Relaxed structures: Mg3Se2Te

In Mg3Se2Te, a fraction x of the Te atoms was replaced by S. Every composition used one cell of 12 atoms with 2 of these sites, and the atoms and the lattice relaxed.

Mg3Se2Te (Cm), relaxed in r2SCAN (VASP):
{"group": "Cm", "cell": {"a": 7.478, "b": 4.319, "c": 10.607, "beta": 90.01}, "sites": [["Mg", "2a", 0.1667, 0.5, 0.3507], ["Mg", "2a", 0.3333, 0, 0.6671], ["Mg", "2a", 0.5, 0.5, 0.9833], ["Se", "2a", 0.1667, 0.5, 0.5931], ["Se", "2a", 0.3333, 0, 0.9096], ["Te", "2a", 0, 0, 0.2462]]}

Mg3Se2Te (Cm), relaxed in PBEsol (VASP):
{"group": "Cm", "cell": {"a": 7.465, "b": 4.312, "c": 10.59, "beta": 90.02}, "sites": [["Mg", "2a", 0.1666, 0.5, 0.3508], ["Mg", "2a", 0.3333, 0, 0.667], ["Mg", "2a", 0.5, 0.5, 0.9831], ["Se", "2a", 0.1667, 0.5, 0.5935], ["Se", "2a", 0.3334, 0, 0.9098], ["Te", "2a", 0, 0, 0.2457]]}

Mg3Se2Te (Cm), relaxed in SCAN+rVV10 (VASP):
{"group": "Cm", "cell": {"a": 7.45, "b": 4.302, "c": 10.571, "beta": 90.0}, "sites": [["Mg", "2a", 0.1671, 0.5, 0.3508], ["Mg", "2a", 0.3331, 0, 0.667], ["Mg", "2a", 0.4997, 0.5, 0.9833], ["Se", "2a", 0.1665, 0.5, 0.5931], ["Se", "2a", 0.3331, 0, 0.9096], ["Te", "2a", 0.0005, 0, 0.2461]]}

Mg3Se2Te (Cm), relaxed in PBEsol+D3(BJ) (SIESTA):
{"group": "Cm", "cell": {"a": 7.424, "b": 4.289, "c": 10.528, "beta": 90.03}, "sites": [["Mg", "2a", 0.1666, 0.5, 0.3501], ["Mg", "2a", 0.3334, 0, 0.6668], ["Mg", "2a", 0.5, 0.5, 0.9838], ["Se", "2a", 0.1667, 0.5, 0.5933], ["Se", "2a", 0.3334, 0, 0.9103], ["Te", "2a", 0.5, 0.5, 0.2456]]}

Mg6Se4TeS (Cm), relaxed in PBEsol (VASP):
{"group": "Cm", "cell": {"a": 21.887, "b": 4.224, "c": 7.313, "beta": 109.35}, "sites": [["Mg", "2a", 0.0046, 0, 0.0073], ["Mg", "2a", 0.1667, 0.5, 0.0251], ["Mg", "2a", 0.1698, 0, 0.4758], ["Mg", "2a", 0.3315, 0, 0.9974], ["Mg", "2a", 0.335, 0.5, 0.5044], ["Mg", "2a", 0.4917, 0, 0.4886], ["S", "2a", 0.1252, 0, 0.1218], ["Se", "2a", 0.2919, 0.5, 0.1306], ["Se", "2a", 0.2934, 0, 0.6237], ["Se", "2a", 0.4573, 0, 0.117], ["Se", "2a", 0.4583, 0.5, 0.6315], ["Te", "2a", 0.1244, 0.5, 0.6267]]}

Mg6Se4TeS (Cm), relaxed in SCAN+rVV10 (VASP):
{"group": "Cm", "cell": {"a": 21.832, "b": 4.213, "c": 7.293, "beta": 109.37}, "sites": [["Mg", "2a", 0.0046, 0, 0.0081], ["Mg", "2a", 0.167, 0.5, 0.0249], ["Mg", "2a", 0.1697, 0, 0.4756], ["Mg", "2a", 0.3314, 0, 0.9963], ["Mg", "2a", 0.3351, 0.5, 0.504], ["Mg", "2a", 0.4917, 0, 0.4898], ["S", "2a", 0.1254, 0, 0.1218], ["Se", "2a", 0.292, 0.5, 0.13], ["Se", "2a", 0.2933, 0, 0.6226], ["Se", "2a", 0.4573, 0, 0.1182], ["Se", "2a", 0.4582, 0.5, 0.6324], ["Te", "2a", 0.1243, 0.5, 0.6264]]}

Mg6Se4TeS (Cm), relaxed in PBEsol+D3(BJ) (SIESTA):
{"group": "Cm", "cell": {"a": 21.778, "b": 4.213, "c": 7.276, "beta": 109.3}, "sites": [["Mg", "2a", 0.0043, 0, 0.0079], ["Mg", "2a", 0.1668, 0.5, 0.0246], ["Mg", "2a", 0.1695, 0, 0.4761], ["Mg", "2a", 0.3312, 0, 0.9969], ["Mg", "2a", 0.3353, 0.5, 0.5051], ["Mg", "2a", 0.4921, 0, 0.4889], ["S", "2a", 0.1251, 0, 0.121], ["Se", "2a", 0.292, 0.5, 0.1309], ["Se", "2a", 0.2933, 0, 0.623], ["Se", "2a", 0.4571, 0, 0.1168], ["Se", "2a", 0.4588, 0.5, 0.6322], ["Te", "2a", 0.1246, 0.5, 0.6268]]}

Mg3Se2S (Cm), relaxed in r2SCAN (VASP):
{"group": "Cm", "cell": {"a": 7.152, "b": 4.13, "c": 10.13, "beta": 90.01}, "sites": [["Mg", "2a", 0.1667, 0.5, 0.3241], ["Mg", "2a", 0.3333, 0, 0.6668], ["Mg", "2a", 0.5, 0.5, 0.0096], ["S", "2a", 0, 0, 0.2512], ["Se", "2a", 0.1667, 0.5, 0.5778], ["Se", "2a", 0.3333, 0, 0.9205]]}

Mg3Se2S (Cm), relaxed in PBEsol (VASP):
{"group": "Cm", "cell": {"a": 7.146, "b": 4.128, "c": 10.127, "beta": 90.02}, "sites": [["Mg", "2a", 0.1667, 0.5, 0.3237], ["Mg", "2a", 0.3334, 0, 0.6667], ["Mg", "2a", 0.4999, 0.5, 0.0101], ["S", "2a", 0, 0, 0.2517], ["Se", "2a", 0.1667, 0.5, 0.5773], ["Se", "2a", 0.3333, 0, 0.9205]]}

Mg3Se2S (Cm), relaxed in PBEsol+D3(BJ) (SIESTA):
{"group": "Cm", "cell": {"a": 7.131, "b": 4.118, "c": 10.09, "beta": 90.03}, "sites": [["Mg", "2a", 0.0002, 0, 0.0099], ["Mg", "2a", 0.1666, 0.5, 0.3236], ["Mg", "2a", 0.3333, 0, 0.6667], ["S", "2a", 0.4999, 0.5, 0.252], ["Se", "2a", 0.1666, 0.5, 0.5773], ["Se", "2a", 0.3335, 0, 0.9206]]}
